Relaxed structures: BaTiO3

A uniaxial stress strained BaTiO3 along [110]. Positive strain is tensile. The atoms and the rest of the lattice relaxed, so that the only stress is the imposed one.

BaTiO3 (P4mm), -2.4% uniaxial strain along [110], relaxed in PBEsol (VASP):
{"group": "Cmm2", "cell": {"a": 5.476, "b": 5.62, "c": 4.139}, "sites": [["Ba", "2b", 0, 0.5, 0.4141], ["O", "2a", 0, 0, 0.4539], ["O", "4c", 0.25, 0.25, 0.9381], ["Ti", "2a", 0, 0, 0.8957]]}

BaTiO3 (P4mm), -1.2% uniaxial strain along [110], relaxed in PBEsol (VASP):
{"group": "Cmm2", "cell": {"a": 5.544, "b": 5.616, "c": 4.102}, "sites": [["Ba", "2b", 0, 0.5, 0.4161], ["O", "2a", 0, 0, 0.4511], ["O", "4c", 0.25, 0.25, 0.9371], ["Ti", "2a", 0, 0, 0.8986]]}

BaTiO3 (P4mm), +1.2% uniaxial strain along [110], relaxed in PBEsol (VASP):
{"group": "Cmm2", "cell": {"a": 5.606, "b": 5.678, "c": 4.041}, "sites": [["Ba", "2b", 0, 0.5, 0.5811], ["O", "2a", 0, 0, 0.5531], ["O", "4c", 0.25, 0.25, 0.0645], ["Ti", "2a", 0, 0, 0.0968]]}

BaTiO3 (P4mm), +2.4% uniaxial strain along [110], relaxed in PBEsol (VASP):
{"group": "Cmm2", "cell": {"a": 5.601, "b": 5.746, "c": 4.016}, "sites": [["Ba", "2b", 0, 0.5, 0.5801], ["O", "2a", 0, 0, 0.5549], ["O", "4c", 0.25, 0.25, 0.0651], ["Ti", "2a", 0, 0, 0.0948]]}

BaTiO3 (P4mm), +2.4% uniaxial strain along [110], other dimensions held, relaxed in PBEsol (VASP):
{"group": "Cmm2", "cell": {"a": 5.611, "b": 5.746, "c": 4.07}, "sites": [["Ba", "2b", 0, 0.5, 0.5829], ["O", "2a", 0, 0, 0.5498], ["O", "4c", 0.25, 0.25, 0.0639], ["Ti", "2a", 0, 0, 0.0994]]}
